Relaxed structures: Ga2AlPSb2

Films of Ga2AlPSb2 with (11-20) faces were cut to different thicknesses. Each has the bulk's composition, and bare surfaces. Indices refer to the conventional cell of the ordered crystal (P3m1). The in-plane lattice was held at the bulk's, and all atoms relaxed.

The (11-20) surface of Ga2AlPSb2 (P3m1), 4.2 Å film, relaxed in PBEsol (VASP):
12
Lattice="10.2836 0 0 0 7.2377 0 0 0 15.0898" pbc="T T F"
Sb 2.494 3.334 6.094
Sb 9.223 5.905 6.088
P 5.852 1.021 6.594
Ga 3.674 1.337 7.35
Al 0.137 3.828 7.257
Ga 6.899 6.288 7.288
Ga 3.674 4.956 7.74
Al 0.137 0.21 7.833
Ga 6.899 2.669 7.802
P 5.852 4.64 8.496
Sb 9.223 2.286 9.002
Sb 2.494 6.953 8.996

The (11-20) surface of Ga2AlPSb2 (P3m1), 6.3 Å film, relaxed in PBEsol (VASP):
18
Lattice="10.2836 0 0 0 7.2377 0 0 0 17.1795" pbc="T T F"
Sb 2.754 3.704 6.144
Sb 9.278 6.099 6.104
P 5.989 1.144 6.528
Ga 3.703 1.381 6.907
Al 0.175 3.844 6.851
Ga 6.813 6.225 7.043
Ga 6.574 2.247 8.59
Sb 9.267 2.232 8.59
Ga 3.49 4.561 8.59
P 5.892 4.642 8.59
Al 10.025 6.888 8.59
Sb 2.451 7.014 8.59
Ga 6.813 6.225 10.137
Ga 3.703 1.381 10.273
Al 0.175 3.844 10.328
P 5.989 1.144 10.651
Sb 2.754 3.704 11.035
Sb 9.278 6.099 11.075

The (11-20) surface of Ga2AlPSb2 (P3m1), 8.4 Å film, relaxed in PBEsol (VASP):
24
Lattice="10.2836 0 0 0 7.2377 0 0 0 19.2693" pbc="T T F"
Sb 9.249 6.074 6.024
Sb 2.73 3.681 6.064
P 6.034 1.161 6.628
Al 0.193 3.904 6.927
Ga 3.757 1.45 6.994
Ga 6.878 6.257 7.207
Al 10.16 7.043 8.348
Ga 3.514 4.666 8.415
Ga 6.615 2.334 8.609
Sb 2.539 7.101 8.646
Sb 9.286 2.301 8.659
P 5.889 4.693 8.678
P 5.889 1.075 10.591
Sb 2.539 3.482 10.623
Sb 9.286 5.919 10.61
Ga 6.615 5.953 10.66
Ga 3.514 1.047 10.854
Al 10.16 3.424 10.922
Ga 6.878 2.638 12.063
Al 0.193 0.286 12.342
Ga 3.757 5.069 12.276
P 6.034 4.78 12.641
Sb 2.73 0.062 13.206
Sb 9.249 2.455 13.246
